Relaxed structures: MgLa3Al2

One point defect at a time was put into MgLa3Al2: Al vacancy (site 3 of 3); La vacancy (next to 4 Al and 4 Mg). The perfect cell has 48 atoms. Its lattice was held, and the atoms relaxed.

MgLa3Al2 (P-3m1), relaxed in r2SCAN+D3(BJ):
{"group": "P-3m1", "cell": {"a": 5.421, "c": 13.288}, "sites": [["Al", "1a", 0, 0, 0], ["Al", "1b", 0, 0, 0.5], ["Al", "2d", "1/3", "2/3", 0.8251], ["La", "2c", 0, 0, 0.2427], ["La", "2d", "1/3", "2/3", 0.0755], ["La", "2d", "1/3", "2/3", 0.5818], ["Mg", "2d", "1/3", "2/3", 0.3286]]}

A neutral Al vacancy (site 3 of 3) in MgLa3Al2 (P-3m1), 48-atom cell, relaxed in r2SCAN:
{"group": "P3m1", "cell": {"a": 10.922, "c": 13.389}, "sites": [["Al", "1b", "1/3", "2/3", 0.0059], ["Al", "1b", "1/3", "2/3", 0.5146], ["Al", "1c", "2/3", "1/3", 0.1847], ["Al", "3d", 0.1671, 0.3341, 0.1717], ["Al", "3d", 0.3269, 0.1635, 0.4966], ["Al", "3d", 0.3297, 0.1649, 0.9963], ["Al", "3d", 0.5033, 0.0066, 0.8247], ["La", "1a", 0, 0, 0.0728], ["La", "1a", 0, 0, 0.5848], ["La", "1b", "1/3", "2/3", 0.2505], ["La", "1b", "1/3", "2/3", 0.7675], ["La", "1c", "2/3", "1/3", 0.4272], ["La", "1c", "2/3", "1/3", 0.9329], ["La", "3d", 0.002, 0.501, 0.0753], ["La", "3d", 0.166, 0.3319, 0.9226], ["La", "3d", 0.1693, 0.3387, 0.415], ["La", "3d", 0.3254, 0.1627, 0.7559], ["La", "3d", 0.3306, 0.1653, 0.2397], ["La", "3d", 0.5047, 0.0094, 0.5816], ["Mg", "1a", 0, 0, 0.3333], ["Mg", "1c", "2/3", "1/3", 0.6852], ["Mg", "3d", 0.1739, 0.3478, 0.6646], ["Mg", "3d", 0.5046, 0.0093, 0.3273]]}

A neutral Al vacancy (site 3 of 3) in MgLa3Al2 (P-3m1), 48-atom cell, relaxed in PBEsol:
{"group": "P3m1", "cell": {"a": 10.732, "c": 13.147}, "sites": [["Al", "1b", "1/3", "2/3", 0.0043], ["Al", "1b", "1/3", "2/3", 0.5114], ["Al", "1c", "2/3", "1/3", 0.1806], ["Al", "3d", 0.1667, 0.3335, 0.1702], ["Al", "3d", 0.3266, 0.1633, 0.498], ["Al", "3d", 0.3318, 0.1659, 0.998], ["Al", "3d", 0.503, 0.006, 0.8262], ["La", "1a", 0, 0, 0.0727], ["La", "1a", 0, 0, 0.5871], ["La", "1b", "1/3", "2/3", 0.25], ["La", "1b", "1/3", "2/3", 0.7648], ["La", "1c", "2/3", "1/3", 0.425], ["La", "1c", "2/3", "1/3", 0.9299], ["La", "3d", 0.0019, 0.501, 0.0762], ["La", "3d", 0.1653, 0.3307, 0.9213], ["La", "3d", 0.1689, 0.3378, 0.4151], ["La", "3d", 0.324, 0.162, 0.7561], ["La", "3d", 0.3311, 0.1655, 0.2416], ["La", "3d", 0.5043, 0.0085, 0.5819], ["Mg", "1a", 0, 0, 0.3339], ["Mg", "1c", "2/3", "1/3", 0.6831], ["Mg", "3d", 0.1731, 0.3462, 0.6641], ["Mg", "3d", 0.5034, 0.0068, 0.3282]]}

A neutral La vacancy (next to 4 Al and 4 Mg) in MgLa3Al2 (P-3m1), 48-atom cell, relaxed in r2SCAN:
{"group": "P3m1", "cell": {"a": 10.922, "c": 13.389}, "sites": [["Al", "1a", 0, 0, 0.8102], ["Al", "1b", "1/3", "2/3", 0.4827], ["Al", "1b", "1/3", "2/3", 0.9948], ["Al", "1c", "2/3", "1/3", 0.1767], ["Al", "3d", 0.1688, 0.3376, 0.1666], ["Al", "3d", 0.3286, 0.1643, 0.5073], ["Al", "3d", 0.3302, 0.1651, 0.9957], ["Al", "3d", 0.5022, 0.0044, 0.8207], ["La", "1a", 0, 0, 0.0704], ["La", "1b", "1/3", "2/3", 0.2369], ["La", "1b", "1/3", "2/3", 0.7492], ["La", "1c", "2/3", "1/3", 0.4146], ["La", "1c", "2/3", "1/3", 0.9204], ["La", "3d", 0.0108, 0.5054, 0.5779], ["La", "3d", 0.1534, 0.3069, 0.4095], ["La", "3d", 0.1687, 0.3374, 0.9169], ["La", "3d", 0.3242, 0.1621, 0.2383], ["La", "3d", 0.3282, 0.1641, 0.7534], ["La", "3d", 0.5035, 0.007, 0.0711], ["Mg", "1a", 0, 0, 0.5742], ["Mg", "1c", "2/3", "1/3", 0.6677], ["Mg", "3d", 0.0065, 0.5032, 0.3243], ["Mg", "3d", 0.1557, 0.3114, 0.6585]]}

A neutral La vacancy (next to 4 Al and 4 Mg) in MgLa3Al2 (P-3m1), 48-atom cell, relaxed in PBEsol:
{"group": "P3m1", "cell": {"a": 10.732, "c": 13.147}, "sites": [["Al", "1a", 0, 0, 0.8165], ["Al", "1b", "1/3", "2/3", 0.4854], ["Al", "1b", "1/3", "2/3", 0.9983], ["Al", "1c", "2/3", "1/3", 0.1769], ["Al", "3d", 0.1697, 0.3395, 0.1633], ["Al", "3d", 0.3287, 0.1644, 0.9951], ["Al", "3d", 0.3298, 0.1649, 0.5057], ["Al", "3d", 0.5028, 0.0056, 0.8217], ["La", "1a", 0, 0, 0.0735], ["La", "1b", "1/3", "2/3", 0.2402], ["La", "1b", "1/3", "2/3", 0.7504], ["La", "1c", "2/3", "1/3", 0.4165], ["La", "1c", "2/3", "1/3", 0.9212], ["La", "3d", 0.0091, 0.5045, 0.5777], ["La", "3d", 0.1534, 0.3068, 0.4077], ["La", "3d", 0.1693, 0.3387, 0.9153], ["La", "3d", 0.3229, 0.1614, 0.2396], ["La", "3d", 0.3266, 0.1633, 0.752], ["La", "3d", 0.5041, 0.0082, 0.072], ["Mg", "1a", 0, 0, 0.5724], ["Mg", "1c", "2/3", "1/3", 0.6692], ["Mg", "3d", 0.0039, 0.5019, 0.3251], ["Mg", "3d", 0.158, 0.3159, 0.6573]]}

A neutral La vacancy (next to 4 Al and 4 Mg) in MgLa3Al2 (P-3m1), 48-atom cell, relaxed in r2SCAN+D3(BJ):
{"group": "P3m1", "cell": {"a": 10.843, "c": 13.288}, "sites": [["Al", "1a", 0, 0, 0.8103], ["Al", "1b", "1/3", "2/3", 0.4828], ["Al", "1b", "1/3", "2/3", 0.9955], ["Al", "1c", "2/3", "1/3", 0.1774], ["Al", "3d", 0.169, 0.3381, 0.1655], ["Al", "3d", 0.3282, 0.1641, 0.5075], ["Al", "3d", 0.3298, 0.1649, 0.996], ["Al", "3d", 0.5024, 0.0047, 0.8209], ["La", "1a", 0, 0, 0.0708], ["La", "1b", "1/3", "2/3", 0.2377], ["La", "1b", "1/3", "2/3", 0.7488], ["La", "1c", "2/3", "1/3", 0.4155], ["La", "1c", "2/3", "1/3", 0.9208], ["La", "3d", 0.0109, 0.5054, 0.5778], ["La", "3d", 0.1531, 0.3062, 0.4088], ["La", "3d", 0.1689, 0.3378, 0.9161], ["La", "3d", 0.3229, 0.1615, 0.2394], ["La", "3d", 0.3281, 0.1641, 0.7533], ["La", "3d", 0.5038, 0.0077, 0.0714], ["Mg", "1a", 0, 0, 0.5736], ["Mg", "1c", "2/3", "1/3", 0.6682], ["Mg", "3d", 0.006, 0.503, 0.3244], ["Mg", "3d", 0.1555, 0.311, 0.6578]]}
